Relaxed structures: WTi3O8

In WTi3O8, every Ti atom was replaced by V or Hf. Each began in the structure of WTi3O8, and the atoms and the lattice relaxed within its symmetry.

WHf3O8 (Cmmm), held on the lattice of WTi3O8, relaxed in PBE:
{"group": "Cmmm", "cell": {"a": 6.597, "b": 6.72, "c": 5.911}, "sites": [["Hf", "2c", 0, 0.5, 0.5], ["Hf", "4k", 0, 0, 0.25], ["O", "4g", 0.2097, 0, 0], ["O", "4h", 0.2006, 0, 0.5], ["O", "8n", 0, 0.2966, 0.2385], ["W", "2b", 0, 0.5, 0]]}
